Relaxed structures: NiCdSn2

Films of NiCdSn2 with (10-10) faces were cut to different thicknesses. Each has the bulk's composition, and bare surfaces. Indices refer to the conventional cell of the ordered crystal (P-3m1). The in-plane lattice was held at the bulk's, and all atoms relaxed.

The (10-10) surface of NiCdSn2 (P-3m1), 3.7 Å film, relaxed in PBEsol (Quantum ESPRESSO):
4
Lattice="4.2104 0 0 0 5.3834 0 0 0 15.4345" pbc="T T F"
Sn 0 1.694 6.675
Cd 2.105 0 7.717
Ni 2.105 2.692 7.717
Sn 0 3.689 8.759

The (10-10) surface of NiCdSn2 (P-3m1), 7.3 Å film, relaxed in PBEsol (Quantum ESPRESSO):
8
Lattice="4.2104 0 0 0 5.3834 0 0 0 19.0863" pbc="T T F"
Sn 0 1.901 6.615
Cd 2.105 5.306 7.531
Ni 2.105 2.635 7.776
Sn 0 3.772 8.948
Sn 2.105 1.612 10.138
Ni 0 2.749 11.311
Cd 0 0.077 11.555
Sn 2.105 3.483 12.471

The (10-10) surface of NiCdSn2 (P-3m1), 11.0 Å film, relaxed in PBEsol (Quantum ESPRESSO):
12
Lattice="4.2104 0 0 0 5.3834 0 0 0 22.7381" pbc="T T F"
Sn 0 1.802 6.58
Cd 2.105 5.263 7.602
Ni 2.105 2.564 7.773
Sn 0 3.676 8.899
Sn 2.105 1.683 10.162
Cd 0 0 11.369
Ni 0 2.692 11.369
Sn 2.105 3.7 12.576
Sn 0 1.708 13.839
Ni 2.105 2.819 14.965
Cd 2.105 0.12 15.136
Sn 0 3.582 16.158

The (10-10) surface of NiCdSn2 (P-3m1), 14.6 Å film, relaxed in PBEsol (Quantum ESPRESSO):
16
Lattice="4.2104 0 0 0 5.3834 0 0 0 26.3899" pbc="T T F"
Sn 0 1.92 6.492
Cd 2.105 5.306 7.543
Ni 2.105 2.61 7.726
Sn 0 3.705 8.896
Sn 2.105 1.706 10.117
Cd 0 5.374 11.346
Ni 0 2.676 11.365
Sn 2.105 3.669 12.585
Sn 0 1.715 13.805
Cd 2.105 0.009 15.044
Ni 2.105 2.708 15.025
Sn 0 3.678 16.273
Sn 2.105 1.679 17.494
Ni 0 2.774 18.664
Cd 0 0.077 18.847
Sn 2.105 3.463 19.898
